Magnetic moments of HoVGe (Pnma)

The starting structure is that of LuMnSi (Pnma), with Lu replaced by Ho, Mn replaced by V, and Si replaced by Ge.

Method
VASP relaxed the atoms and the lattice in PBE, with PBE PAW potentials (V_pv, Ge_d, Ho_3), a 520 eV cutoff, Gaussian smearing of 0.1 eV and 4×7×3 k-points along the computed cell's own vectors. The spins are collinear and spin–orbit coupling is left out, so no moment has an orbital part. An atom's moment is the part within a sphere round it, so the atoms' moments needn't add up to the cell's. In a test, such moments on V to Ni lay typically 0.2 to 0.4 μB from measured ordered moments. In a test, a search of spin orders like the one below ended with antiparallel spins for three in four known antiferromagnets, and with parallel ones for seven in eight ferromagnets.

Computing times, on virtual CPUs of a shared Intel Xeon server
Method | k-points | Work | Runs | Total CPU time
PBE (VASP) | 4×7×3 | 1 cell of 12 atoms, relaxed | 9 | 32 h
A total includes any relaxation, mostly from another method's geometry, and further runs for band edges, spin states, other properties or references, whose cells and meshes can differ.

The 4f electrons of Ho are frozen in the core, as in Ho³⁺, so no computed moment includes theirs. By Hund's rules the free ion has 10 μB, from spin and orbit together, and a crystal's field can lower that. The PBE formation energy is against the pure elements, each relaxed by the same method, and has no fitted corrections. In a test on known compounds, such values lay typically 0.05 eV per atom from measured enthalpies, and over 0.18 in one case of ten. It doesn't show whether the crystal is stable against other compounds.

Structure
The crystal is orthorhombic (Pnma). Its 12-atom cell in POSCAR format:
HoVGe
1.0
7.1441 0 0
0 3.8656 0
0 0 8.5022
V Ge Ho
4 4 4
Direct
0.8857 0.75 0.9528
0.1143 0.25 0.0472
0.3857 0.75 0.5472
0.6143 0.25 0.4528
0.7546 0.25 0.1336
0.2454 0.75 0.8664
0.2546 0.25 0.3664
0.7454 0.75 0.6336
0.5507 0.25 0.8297
0.4493 0.75 0.1703
0.0507 0.25 0.6703
0.9493 0.75 0.3297

Spin moments in μB, without the 4f electrons of Ho, in the same order of atoms:
PBE: 1.32 −1.32 1.32 −1.32 −0.01 0.01 −0.01 0.01 0.08 −0.08 0.08 −0.08

Results
Property | Method and value
Net spin moment of the 12-atom cell, without the 4f electrons of Ho | PBE gives 0.00 μB
Formation energy | PBE gives −0.499 eV/atom
Volume | PBE gives 19.57 Å³ per atom

In PBE the state given has antiparallel spins that cancel, and no gap or one of under 0.1 eV. Its spins started with sizes of 2.5 μB on V. The crystal was first relaxed from a start with parallel spins, and two other patterns of signs were then tried at that geometry. The lower lay 33 meV per atom of V below the first state, so it was relaxed in its turn and is the one given. The first had parallel spins, with a net moment of 3.29 μB for this cell. An order that wasn't tried may lie lower. The relaxation kept the symmetry of the atoms and their starting spins. Any distortions of under 0.02 Å were then averaged out.